Computed properties of YGa2AlN4 (C2/m)

YGa2AlN4 was derived from YSc2AlN4 (C2/m; itself made from ScN by substitution) by replacing Sc by Ga.

Method
Structure relaxed by r2SCAN in the program VASP. Relaxed separately: PBEsol (VASP) and the machine-learned potential PET-OMat-S.

Computing times, on virtual CPUs of a shared Intel Xeon server
Method | k-points | One run
r2SCAN (VASP) | 9×9×5 | 4.7 min on 2 CPUs
PBEsol (VASP) | 9×9×5 | 2.9 min on 1 CPU
PET-OMat-S | n/a | under 1 s on 1 CPU
One run is the wall time to compute the 8-atom cell from scratch, at fixed geometry with those k-points, plus any analysis of its bands, orbitals and charges, which differs between methods.

A machine-learned potential finds that this structure, once disturbed, distorts and gains at least 94 meV per atom.

Properties
Property | r2SCAN | PBEsol | PET-OMat-S
Band gap (eV) | 1.96 | 1.48 | n/a
Formation energy (eV/atom) | −0.857 | −0.803 | −0.679
Volume per atom (Å³) | 10.87 | 10.69 | 11.12
Harmonic-mean electron mass (m_e) | 0.380 | 0.342 | n/a
Harmonic-mean hole mass (m_e) | n/a | 0.60 | n/a

In r2SCAN the gap is indirect; the valence edge is mainly N p.

Stability
At 0 K, PET-OMat-S finds it unstable against strain.

Structure
The crystal is monoclinic (C2/m). Its primitive cell in extended XYZ format, in Å:
8
Lattice="5.0094 -1.5338 0.0899 5.0094 1.5338 0.0899 -0.8198 0 5.6457" pbc="T T T"
N 0.533 0 5.002
N 3.197 0 3.934
N 6.002 0 1.891
N 8.666 0 0.824
Al 5.009 0 0.09
Ga 7.026 0 4.615
Ga 2.173 0 1.21
Y -0.41 0 2.823

Y has 6 N at 2.32 to 2.37 Å; Al has 6 N at 2.06 to 2.14 Å; Ga has 5 N at 2.02 to 2.19 Å.